Relaxed structures: Ba5Ga2Sb

One point defect at a time was put into Ba5Ga2Sb: Ga vacancy (site 2 of 2); Sb vacancy; Ba vacancy (site 1 of 3). The perfect cell has 32 atoms. Its lattice was held, and the atoms relaxed.

A neutral Ga vacancy (site 2 of 2) in Ba5Ga2Sb (Fmmm), 32-atom cell, relaxed in r2SCAN:
{"group": "Amm2", "cell": {"a": 12.378, "b": 16.837, "c": 12.378}, "sites": [["Ba", "4c", 0.2314, 0, 0.0179], ["Ba", "4c", 0.2493, 0, 0.4877], ["Ba", "4d", 0, 0.1431, 0.5749], ["Ba", "4d", 0, 0.1439, 0.9202], ["Ba", "4e", 0.5, 0.1443, 0.0833], ["Ba", "4e", 0.5, 0.1464, 0.4254], ["Ba", "8f", 0.1747, 0.1484, 0.2522], ["Ba", "8f", 0.3242, 0.1353, 0.7472], ["Ga", "2a", 0, 0, 0.1493], ["Ga", "2a", 0, 0, 0.3566], ["Ga", "2b", 0.5, 0, 0.6228], ["Ga", "4c", 0.1084, 0, 0.7497], ["Ga", "4c", 0.3937, 0, 0.2467], ["Sb", "8f", 0.2501, 0.2471, 0.0011]]}

A neutral Ga vacancy (site 2 of 2) in Ba5Ga2Sb (Fmmm), 32-atom cell, relaxed in PBEsol:
{"group": "Amm2", "cell": {"a": 12.132, "b": 16.53, "c": 12.129}, "sites": [["Ba", "4c", 0.2316, 0, 0.0155], ["Ba", "4c", 0.248, 0, 0.49], ["Ba", "4d", 0, 0.1456, 0.9198], ["Ba", "4d", 0, 0.146, 0.5749], ["Ba", "4e", 0.5, 0.1442, 0.0817], ["Ba", "4e", 0.5, 0.1477, 0.4249], ["Ba", "8f", 0.1748, 0.1487, 0.2525], ["Ba", "8f", 0.3251, 0.1374, 0.7479], ["Ga", "2a", 0, 0, 0.1473], ["Ga", "2a", 0, 0, 0.3591], ["Ga", "2b", 0.5, 0, 0.6229], ["Ga", "4c", 0.1089, 0, 0.749], ["Ga", "4c", 0.3919, 0, 0.2473], ["Sb", "8f", 0.2505, 0.2472, 0.0013]]}

A neutral Sb vacancy in Ba5Ga2Sb (Fmmm), 32-atom cell, relaxed in r2SCAN:
{"group": "C222", "cell": {"a": 12.378, "b": 16.837, "c": 12.378}, "sites": [["Ba", "4g", 0, 0.2371, 0], ["Ba", "4h", 0, 0.2351, 0.5], ["Ba", "8l", 0.0731, 0.3877, 0.2438], ["Ba", "8l", 0.0803, 0.1031, 0.25], ["Ba", "8l", 0.2452, 0.3935, 0.9226], ["Ba", "8l", 0.2479, 0.3918, 0.5758], ["Ga", "4k", 0.25, 0.25, 0.1413], ["Ga", "4k", 0.25, 0.25, 0.3563], ["Ga", "8l", 0.1434, 0.2473, 0.7489], ["Sb", "2a", 0, 0, 0], ["Sb", "2b", 0, 0.5, 0], ["Sb", "2d", 0, 0, 0.5]]}

A neutral Sb vacancy in Ba5Ga2Sb (Fmmm), 32-atom cell, relaxed in PBEsol:
{"group": "C222", "cell": {"a": 12.129, "b": 16.53, "c": 12.132}, "sites": [["Ba", "4g", 0, 0.2384, 0], ["Ba", "4h", 0, 0.2302, 0.5], ["Ba", "8l", 0.0734, 0.3889, 0.2464], ["Ba", "8l", 0.0802, 0.1013, 0.2495], ["Ba", "8l", 0.2448, 0.3935, 0.5772], ["Ba", "8l", 0.2455, 0.395, 0.9237], ["Ga", "4k", 0.25, 0.25, 0.1406], ["Ga", "4k", 0.25, 0.25, 0.3589], ["Ga", "8l", 0.1418, 0.2463, 0.7491], ["Sb", "2a", 0, 0, 0], ["Sb", "2b", 0, 0.5, 0], ["Sb", "2d", 0, 0, 0.5]]}

A neutral Ba vacancy (site 1 of 3) in Ba5Ga2Sb (Fmmm), 32-atom cell, relaxed in r2SCAN:
{"group": "C2/m", "cell": {"a": 12.378, "b": 16.837, "c": 12.378, "beta": 90.0}, "sites": [["Ba", "2b", 0, 0.5, 0], ["Ba", "2c", 0, 0, 0.5], ["Ba", "2d", 0, 0.5, 0.5], ["Ba", "8j", 0.0676, 0.1319, 0.7668], ["Ba", "8j", 0.068, 0.3534, 0.2523], ["Ba", "8j", 0.2338, 0.1333, 0.0634], ["Ba", "8j", 0.2479, 0.3536, 0.5732], ["Ga", "4i", 0.1434, 0.5, 0.7481], ["Ga", "4i", 0.1539, 0, 0.2625], ["Ga", "4i", 0.2343, 0.5, 0.1567], ["Ga", "4i", 0.2481, 0.5, 0.3595], ["Sb", "4g", 0, 0.2637, 0], ["Sb", "4h", 0, 0.2426, 0.5]]}

A neutral Ba vacancy (site 1 of 3) in Ba5Ga2Sb (Fmmm), 32-atom cell, relaxed in PBEsol:
{"group": "C2/m", "cell": {"a": 12.129, "b": 16.53, "c": 12.132, "beta": 90.0}, "sites": [["Ba", "2b", 0, 0.5, 0], ["Ba", "2c", 0, 0, 0.5], ["Ba", "2d", 0, 0.5, 0.5], ["Ba", "8j", 0.0669, 0.1325, 0.7669], ["Ba", "8j", 0.0695, 0.3516, 0.2535], ["Ba", "8j", 0.2343, 0.1347, 0.0635], ["Ba", "8j", 0.2471, 0.3524, 0.5738], ["Ga", "4i", 0.1396, 0.5, 0.7486], ["Ga", "4i", 0.1533, 0, 0.2619], ["Ga", "4i", 0.2339, 0.5, 0.1556], ["Ga", "4i", 0.2485, 0.5, 0.3626], ["Sb", "4g", 0, 0.2649, 0], ["Sb", "4h", 0, 0.2404, 0.5]]}
